Relaxed structures: Cs2GeBr4

In Cs2GeBr4, every Cs atom was replaced by Li, K or Rb. Each began in the structure of Cs2GeBr4, and the atoms and the lattice relaxed within its symmetry.

Cs2GeBr4 (I4/mmm), relaxed in PBEsol (GPAW):
{"group": "I4/mmm", "cell": {"a": 5.481, "c": 17.669}, "sites": [["Br", "4c", 0, 0.5, 0], ["Br", "4e", 0, 0, 0.1572], ["Cs", "4e", 0, 0, 0.3593], ["Ge", "2a", 0, 0, 0]]}

Cs2GeBr4 (I4/mmm), relaxed in r2SCAN (VASP):
{"group": "I4/mmm", "cell": {"a": 5.545, "c": 17.984}, "sites": [["Br", "4c", 0, 0.5, 0], ["Br", "4e", 0, 0, 0.1565], ["Cs", "4e", 0, 0, 0.3588], ["Ge", "2a", 0, 0, 0]]}

Cs2GeBr4 (I4/mmm), relaxed in MS0 (VASP):
{"group": "I4/mmm", "cell": {"a": 5.552, "c": 18.017}, "sites": [["Br", "4c", 0, 0.5, 0], ["Br", "4e", 0, 0, 0.1564], ["Cs", "4e", 0, 0, 0.3581], ["Ge", "2a", 0, 0, 0]]}

Cs2GeBr4 (I4/mmm), relaxed in PBE0 (VASP):
{"group": "I4/mmm", "cell": {"a": 5.547, "c": 18.079}, "sites": [["Br", "4c", 0, 0.5, 0], ["Br", "4e", 0, 0, 0.1559], ["Cs", "4e", 0, 0, 0.3582], ["Ge", "2a", 0, 0, 0]]}

Cs2GeBr4 (I4/mmm), relaxed in HSE06 (VASP):
{"group": "I4/mmm", "cell": {"a": 5.558, "c": 18.092}, "sites": [["Br", "4c", 0, 0.5, 0], ["Br", "4e", 0, 0, 0.1557], ["Cs", "4e", 0, 0, 0.3582], ["Ge", "2a", 0, 0, 0]]}

Cs2GeBr4 (I4/mmm), relaxed in WC (SIESTA):
{"group": "I4/mmm", "cell": {"a": 5.488, "c": 17.653}, "sites": [["Br", "4c", 0, 0.5, 0], ["Br", "4e", 0, 0, 0.1579], ["Cs", "4e", 0, 0, 0.3597], ["Ge", "2a", 0, 0, 0]]}

Li2GeBr4 (I4/mmm), unstable to distortion according to a learned potential, relaxed in r2SCAN (VASP):
{"group": "I4/mmm", "cell": {"a": 5.453, "c": 13.836}, "sites": [["Br", "4c", 0, 0.5, 0], ["Br", "4e", 0, 0, 0.196], ["Ge", "2a", 0, 0, 0], ["Li", "4e", 0, 0, 0.3685]]}

Li2GeBr4 (I4/mmm), unstable to distortion according to a learned potential, relaxed in MS0 (VASP):
{"group": "I4/mmm", "cell": {"a": 5.477, "c": 13.591}, "sites": [["Br", "4c", 0, 0.5, 0], ["Br", "4e", 0, 0, 0.1995], ["Ge", "2a", 0, 0, 0], ["Li", "4e", 0, 0, 0.3735]]}

Li2GeBr4 (I4/mmm), unstable to distortion according to a learned potential, relaxed in PBE0 (VASP):
{"group": "I4/mmm", "cell": {"a": 5.489, "c": 13.911}, "sites": [["Br", "4c", 0, 0.5, 0], ["Br", "4e", 0, 0, 0.1953], ["Ge", "2a", 0, 0, 0], ["Li", "4e", 0, 0, 0.3659]]}

Li2GeBr4 (I4/mmm), unstable to distortion according to a learned potential, relaxed in HSE06 (VASP):
{"group": "I4/mmm", "cell": {"a": 5.494, "c": 13.905}, "sites": [["Br", "4c", 0, 0.5, 0], ["Br", "4e", 0, 0, 0.1953], ["Ge", "2a", 0, 0, 0], ["Li", "4e", 0, 0, 0.366]]}

K2GeBr4 (I4/mmm), unstable to distortion according to a learned potential, relaxed in r2SCAN (VASP):
{"group": "I4/mmm", "cell": {"a": 5.462, "c": 16.59}, "sites": [["Br", "4c", 0, 0.5, 0], ["Br", "4e", 0, 0, 0.1677], ["Ge", "2a", 0, 0, 0], ["K", "4e", 0, 0, 0.3623]]}

K2GeBr4 (I4/mmm), unstable to distortion according to a learned potential, relaxed in MS0 (VASP):
{"group": "I4/mmm", "cell": {"a": 5.466, "c": 16.689}, "sites": [["Br", "4c", 0, 0.5, 0], ["Br", "4e", 0, 0, 0.1671], ["Ge", "2a", 0, 0, 0], ["K", "4e", 0, 0, 0.3616]]}

K2GeBr4 (I4/mmm), unstable to distortion according to a learned potential, relaxed in PBE0 (VASP):
{"group": "I4/mmm", "cell": {"a": 5.469, "c": 16.731}, "sites": [["Br", "4c", 0, 0.5, 0], ["Br", "4e", 0, 0, 0.1666], ["Ge", "2a", 0, 0, 0], ["K", "4e", 0, 0, 0.3607]]}

K2GeBr4 (I4/mmm), unstable to distortion according to a learned potential, relaxed in HSE06 (VASP):
{"group": "I4/mmm", "cell": {"a": 5.478, "c": 16.732}, "sites": [["Br", "4c", 0, 0.5, 0], ["Br", "4e", 0, 0, 0.1665], ["Ge", "2a", 0, 0, 0], ["K", "4e", 0, 0, 0.3607]]}

Rb2GeBr4 (I4/mmm), unstable to distortion according to a learned potential, relaxed in r2SCAN (VASP):
{"group": "I4/mmm", "cell": {"a": 5.488, "c": 17.216}, "sites": [["Br", "4c", 0, 0.5, 0], ["Br", "4e", 0, 0, 0.1626], ["Ge", "2a", 0, 0, 0], ["Rb", "4e", 0, 0, 0.3607]]}

Rb2GeBr4 (I4/mmm), unstable to distortion according to a learned potential, relaxed in MS0 (VASP):
{"group": "I4/mmm", "cell": {"a": 5.489, "c": 17.285}, "sites": [["Br", "4c", 0, 0.5, 0], ["Br", "4e", 0, 0, 0.1623], ["Ge", "2a", 0, 0, 0], ["Rb", "4e", 0, 0, 0.36]]}

Rb2GeBr4 (I4/mmm), unstable to distortion according to a learned potential, relaxed in PBE0 (VASP):
{"group": "I4/mmm", "cell": {"a": 5.498, "c": 17.35}, "sites": [["Br", "4c", 0, 0.5, 0], ["Br", "4e", 0, 0, 0.1616], ["Ge", "2a", 0, 0, 0], ["Rb", "4e", 0, 0, 0.3596]]}

Rb2GeBr4 (I4/mmm), unstable to distortion according to a learned potential, relaxed in HSE06 (VASP):
{"group": "I4/mmm", "cell": {"a": 5.504, "c": 17.341}, "sites": [["Br", "4c", 0, 0.5, 0], ["Br", "4e", 0, 0, 0.1616], ["Ge", "2a", 0, 0, 0], ["Rb", "4e", 0, 0, 0.3597]]}

Rb2GeBr4 (I4/mmm), unstable to distortion according to a learned potential, relaxed in WC (SIESTA):
{"group": "I4/mmm", "cell": {"a": 5.458, "c": 17.019}, "sites": [["Br", "4c", 0, 0.5, 0], ["Br", "4e", 0, 0, 0.163], ["Ge", "2a", 0, 0, 0], ["Rb", "4e", 0, 0, 0.3613]]}

Rb2GeBr4 (I4/mmm), held on the lattice of Cs2GeBr4, relaxed in PBEsol (GPAW):
{"group": "I4/mmm", "cell": {"a": 5.481, "c": 17.67}, "sites": [["Br", "4c", 0, 0.5, 0], ["Br", "4e", 0, 0, 0.1584], ["Ge", "2a", 0, 0, 0], ["Rb", "4e", 0, 0, 0.3612]]}

Rb2GeBr4 (I4/mmm), held on the lattice of Cs2GeBr4, relaxed in r2SCAN (VASP):
{"group": "I4/mmm", "cell": {"a": 5.545, "c": 17.984}, "sites": [["Br", "4c", 0, 0.5, 0], ["Br", "4e", 0, 0, 0.1579], ["Ge", "2a", 0, 0, 0], ["Rb", "4e", 0, 0, 0.3612]]}

Rb2GeBr4 (I4/mmm), held on the lattice of Cs2GeBr4, relaxed in MS0 (VASP):
{"group": "I4/mmm", "cell": {"a": 5.552, "c": 18.017}, "sites": [["Br", "4c", 0, 0.5, 0], ["Br", "4e", 0, 0, 0.1578], ["Ge", "2a", 0, 0, 0], ["Rb", "4e", 0, 0, 0.3604]]}

Rb2GeBr4 (I4/mmm), held on the lattice of Cs2GeBr4, relaxed in PBE0 (VASP):
{"group": "I4/mmm", "cell": {"a": 5.547, "c": 18.079}, "sites": [["Br", "4c", 0, 0.5, 0], ["Br", "4e", 0, 0, 0.1571], ["Ge", "2a", 0, 0, 0], ["Rb", "4e", 0, 0, 0.3603]]}

Rb2GeBr4 (I4/mmm), held on the lattice of Cs2GeBr4, relaxed in HSE06 (VASP):
{"group": "I4/mmm", "cell": {"a": 5.558, "c": 18.094}, "sites": [["Br", "4c", 0, 0.5, 0], ["Br", "4e", 0, 0, 0.1569], ["Ge", "2a", 0, 0, 0], ["Rb", "4e", 0, 0, 0.3604]]}
